Relaxed structures: InGaTe2

The amount of S in InGaTe2 was varied, by putting it in place of one Te atom in cells of 32 and 8 atoms. In each cell the atoms and the lattice relaxed.

S substituting for Te in InGaTe2 (I4/mcm), 6.25% S, relaxed in r2SCAN:
{"group": "Imm2", "cell": {"a": 12.021, "b": 13.468, "c": 12.086}, "sites": [["Ga", "4d", 0, 0.1181, 0.5031], ["Ga", "4d", 0, 0.1248, 0.0033], ["Ga", "4d", 0, 0.3735, 0.502], ["Ga", "4d", 0, 0.3743, 0.997], ["In", "8e", 0.2447, 0.1222, 0.7492], ["In", "8e", 0.248, 0.1259, 0.2522], ["S", "2a", 0, 0, 0.6408], ["Te", "2a", 0, 0, 0.327], ["Te", "2b", 0, 0.5, 0.3339], ["Te", "2b", 0, 0.5, 0.6699], ["Te", "4c", 0.1693, 0.5, 0.9963], ["Te", "4c", 0.1702, 0, 0.0038], ["Te", "4d", 0, 0.2457, 0.8304], ["Te", "4d", 0, 0.2532, 0.1693], ["Te", "8e", 0.1681, 0.246, 0.5031]]}

S substituting for Te in InGaTe2 (I4/mcm), 6.25% S, relaxed in PBEsol:
{"group": "Imm2", "cell": {"a": 11.615, "b": 13.293, "c": 11.693}, "sites": [["Ga", "4d", 0, 0.1185, 0.5037], ["Ga", "4d", 0, 0.125, 0.003], ["Ga", "4d", 0, 0.3737, 0.5012], ["Ga", "4d", 0, 0.3744, 0.998], ["In", "8e", 0.2453, 0.1218, 0.7504], ["In", "8e", 0.2492, 0.1262, 0.2511], ["S", "2a", 0, 0, 0.648], ["Te", "2a", 0, 0, 0.3205], ["Te", "2b", 0, 0.5, 0.3255], ["Te", "2b", 0, 0.5, 0.6768], ["Te", "4c", 0.1774, 0.5, 0.9972], ["Te", "4c", 0.1784, 0, 0.0038], ["Te", "4d", 0, 0.2466, 0.8225], ["Te", "4d", 0, 0.2527, 0.1776], ["Te", "8e", 0.1757, 0.2465, 0.5023]]}

S substituting for Te in InGaTe2 (I4/mcm), 6.25% S, relaxed in r2SCAN+SOC:
{"group": "Imm2", "cell": {"a": 12.02, "b": 13.475, "c": 12.084}, "sites": [["Ga", "4d", 0, 0.118, 0.5032], ["Ga", "4d", 0, 0.1248, 0.0033], ["Ga", "4d", 0, 0.3735, 0.5021], ["Ga", "4d", 0, 0.3743, 0.997], ["In", "8e", 0.2444, 0.1221, 0.749], ["In", "8e", 0.2479, 0.1259, 0.2522], ["S", "2a", 0, 0, 0.641], ["Te", "2a", 0, 0, 0.3269], ["Te", "2b", 0, 0.5, 0.3338], ["Te", "2b", 0, 0.5, 0.6702], ["Te", "4c", 0.1695, 0.5, 0.9962], ["Te", "4c", 0.1704, 0, 0.0038], ["Te", "4d", 0, 0.2456, 0.8301], ["Te", "4d", 0, 0.2532, 0.1695], ["Te", "8e", 0.1683, 0.2459, 0.5031]]}

S substituting for Te in InGaTe2 (I4/mcm), 6.25% S, relaxed in r2SCANh:
{"group": "Imm2", "cell": {"a": 12.005, "b": 13.473, "c": 12.068}, "sites": [["Ga", "4d", 0, 0.118, 0.5031], ["Ga", "4d", 0, 0.1248, 0.0031], ["Ga", "4d", 0, 0.3734, 0.5021], ["Ga", "4d", 0, 0.3744, 0.997], ["In", "8e", 0.2454, 0.1225, 0.7493], ["In", "8e", 0.248, 0.1256, 0.2522], ["S", "2a", 0, 0, 0.6404], ["Te", "2a", 0, 0, 0.3275], ["Te", "2b", 0, 0.5, 0.3346], ["Te", "2b", 0, 0.5, 0.6693], ["Te", "4c", 0.1687, 0.5, 0.9966], ["Te", "4c", 0.1695, 0, 0.0036], ["Te", "4d", 0, 0.2459, 0.8309], ["Te", "4d", 0, 0.2531, 0.1686], ["Te", "8e", 0.1675, 0.246, 0.503]]}

S substituting for Te in InGaTe2 (I4/mcm), 6.25% S, relaxed in HSE06:
{"group": "Imm2", "cell": {"a": 11.979, "b": 13.496, "c": 12.049}, "sites": [["Ga", "4d", 0, 0.1179, 0.502], ["Ga", "4d", 0, 0.125, 0.0028], ["Ga", "4d", 0, 0.3733, 0.5019], ["Ga", "4d", 0, 0.3746, 0.9978], ["In", "8e", 0.2477, 0.1234, 0.7507], ["In", "8e", 0.2488, 0.1253, 0.252], ["S", "2a", 0, 0, 0.6394], ["Te", "2a", 0, 0, 0.3255], ["Te", "2b", 0, 0.5, 0.3334], ["Te", "2b", 0, 0.5, 0.6698], ["Te", "4c", 0.1698, 0.5, 0.9976], ["Te", "4c", 0.1703, 0, 0.0034], ["Te", "4d", 0, 0.247, 0.8306], ["Te", "4d", 0, 0.2527, 0.1697], ["Te", "8e", 0.1684, 0.2461, 0.5024]]}

S substituting for Te in InGaTe2 (I4/mcm), 25% S, relaxed in r2SCAN:
8
Lattice="0 0 6.5838 4.2471 4.2471 -3.2919 -4.2042 4.2042 3.2919" pbc="T T T"
Te 1.488 2.845 0
In 0.055 0.055 1.646
Ga 0.057 4.262 1.721
Te -1.461 2.743 3.292
S 1.237 5.441 3.292
In 0.055 0.055 4.938
Ga 0.057 4.262 4.863
Te -1.359 5.692 6.584

S substituting for Te in InGaTe2 (I4/mcm), 25% S, relaxed in PBEsol:
8
Lattice="0 0 6.5082 4.127 4.127 -3.2541 -4.0575 4.0575 3.2541" pbc="T T T"
Te 1.512 2.698 0
In 0.035 0.035 1.627
Ga 0.079 4.137 1.701
Te -1.452 2.605 3.254
S 1.278 5.336 3.254
Ga 0.079 4.137 4.807
In 0.035 0.035 4.881
Te -1.359 5.569 6.508

S substituting for Te in InGaTe2 (I4/mcm), 25% S, relaxed in r2SCAN+SOC:
8
Lattice="0 0 6.5864 4.2465 4.2465 -3.2932 -4.2046 4.2046 3.2932" pbc="T T T"
Te 1.488 2.844 0
In 0.054 0.054 1.647
Ga 0.057 4.262 1.722
Te -1.463 2.742 3.293
S 1.237 5.442 3.293
In 0.054 0.054 4.94
Ga 0.057 4.262 4.864
Te -1.36 5.693 6.586

S substituting for Te in InGaTe2 (I4/mcm), 25% S, relaxed in r2SCANh:
8
Lattice="0 0 6.5898 4.2468 4.2468 -3.2949 -4.1979 4.1979 3.2949" pbc="T T T"
Te 1.482 2.847 0
In 0.056 0.056 1.647
Ga 0.06 4.258 1.723
Te -1.45 2.748 3.295
S 1.234 5.432 3.295
In 0.056 0.056 4.942
Ga 0.06 4.258 4.867
Te -1.351 5.68 6.59

S substituting for Te in InGaTe2 (I4/mcm), 25% S, relaxed in HSE06:
8
Lattice="0 0 6.612 4.2539 4.2539 -3.306 -4.188 4.188 3.306" pbc="T T T"
Te 1.496 2.843 0
In 0.052 0.052 1.653
Ga 0.07 4.258 1.727
Te -1.442 2.746 3.306
S 1.245 5.433 3.306
Ga 0.07 4.258 4.885
In 0.052 0.052 4.959
Te -1.345 5.684 6.612
